Crystal record: AcAgSeO6 (P312)

This crystal was built from AcCuTeO6 (P312) by replacing Cu by Ag, then replacing Te by Se.

Method
r2SCAN: meta-GGA DFT (VASP), gave the structure
PBEsol: plane-wave DFT (VASP), relaxed for itself
MACE-MPA-0: machine-learned potential, relaxed for itself

Computing times, on virtual CPUs of a shared Intel Xeon server
Method | k-points | One run
r2SCAN (VASP) | 6×6×6 | 3.3 min on 1 CPU
PBEsol (VASP) | 6×6×6 | 1.7 min on 1 CPU
LAK (VASP) | 6×6×6 | 3.3 min on 2 CPUs
rMS-RPBEl (VASP) | 6×6×6 | 3 min on 1 CPU
MACE-MPA-0 | n/a | under 1 s on 1 CPU
One run is the wall time to compute the 9-atom cell from scratch, at fixed geometry with those k-points, plus any analysis of its bands, orbitals and charges, which differs between methods.

Optical values are for the mean permittivity over polarisations, from direct transitions, broadened by 0.1 eV or more, and lack excitons, local fields and phonons. They have a k-mesh of their own (10×10×10), which can leave them a few per cent off. In tests on known crystals, the index and extinction at 193 nm were typically 0.1 off, and at times 0.6. The density of states is a broadened average over interpolated bands, and can be 20% or more from the value at the Fermi level itself. The k-mesh alone can make changes of about 3% in the density of states, so its trend here is hardly resolved.

Structure
The crystal is trigonal (P312). Its primitive cell in fractional coordinates:
a, b, c = 5.315, 5.315, 5.185 Å; α, β, γ = 90°, 90°, 120°
O 0.3845 0.0676 0.796
O 0.9324 0.3169 0.796
O 0.6831 0.6155 0.796
O 0.9324 0.6155 0.204
O 0.6831 0.0676 0.204
O 0.3845 0.3169 0.204
Ag 0 0 0
Se 0.6667 0.3333 0
Ac 0.3333 0.6667 0.5

Stability
At 0 K, PBEsol finds it unstable, with imaginary vibration at the zone centre (down to 188i cm⁻¹).

Properties
Formation energy (eV/atom): r2SCAN gives −1.362, PBEsol gives −1.313, MACE-MPA-0 gives −1.393
Volume per atom (Å³): r2SCAN gives 14.10, PBEsol gives 13.93, MACE-MPA-0 gives 14.56
Reflectance at 589 nm (%): r2SCAN gives 29.2, PBEsol gives 23.7
Refractive index at 589 nm: r2SCAN gives 1.49, PBEsol gives 1.66
Extinction coefficient at 193 nm: r2SCAN gives 0.28, PBEsol gives 0.53
Density of states at E_F (states/eV per atom): r2SCAN gives 0.86, PBEsol gives 0.88

It has no band gap in r2SCAN, and the states at the Fermi level are mainly O p and Ag d. The hybrid HSE06 in the program VASP has no result, as it failed a test of convergence.